Tetragonal Ti2TaNbMo12 from first principles

This crystal was modelled from TiNbMo6 (P4/mmm) by replacing 50% of the Nb by Ta in an ordered pattern.

The geometry is from r2SCAN (VASP, 450 eV cutoff) under symmetry constraints. Values from PBEsol (VASP) and the machine-learned potential PET-MAD-S 1.6 follow a separate relaxation.

Computing times, on virtual CPUs of a shared Intel Xeon server
Method | k-points | One run
r2SCAN (VASP) | 6×6×6 | not given
r2SCAN (GPAW) | 6×6×6 | 15 min on 8 CPUs
PBEsol (VASP) | 6×6×6 | not given
v2-sregTM (VASP) | 6×6×6 | not given
PET-MAD-S 1.6 | n/a | under 1 s on 1 CPU
One run is the wall time to compute the 16-atom cell from scratch, at fixed geometry with those k-points, plus any analysis of its bands, orbitals and charges, which differs between methods.

The density of states is a broadened average over interpolated bands, and can be 20% or more from the value at the Fermi level itself. The k-mesh alone can make changes of about 3% in the density of states, so its trend here is hardly resolved.

Property | Method and value
Formation energy (eV/atom) | r2SCAN gives −0.113, PBEsol gives −0.121, PET-MAD-S 1.6 gives −0.120
Volume per atom (Å³) | r2SCAN gives 15.89, PBEsol gives 15.53, PET-MAD-S 1.6 gives 15.93
Bulk modulus (GPa) | PET-MAD-S 1.6 gives 171
Density of states within 0.4 eV of E_F (states/eV per atom) | r2SCAN gives 0.62, PBEsol gives 0.63

It has no band gap in r2SCAN, and the states at the Fermi level are mainly Mo d.

At 0 K, PET-MAD-S 1.6 finds no imaginary vibration in a supercell of 64 atoms.

The crystal is tetragonal (I4/mmm). Its primitive cell in POSCAR format:
Ti2TaNbMo12
1.0
0 0 -6.3351
-6.3351 0 0
3.1676 6.3361 3.1676
Ti Ta Nb Mo
2 1 1 12
Direct
0 0 0
0.5 0.5 0
0.25 0.75 0.5
0.75 0.25 0.5
0.25 0.25 0.5
0.75 0.75 0.5
0.0008 0.5008 0.0016
0.4992 0.9992 0.9984
0.375 0.875 0.249
0.874 0.374 0.249
0.626 0.126 0.751
0.125 0.625 0.751
0.874 0.875 0.249
0.375 0.374 0.249
0.125 0.126 0.751
0.626 0.625 0.751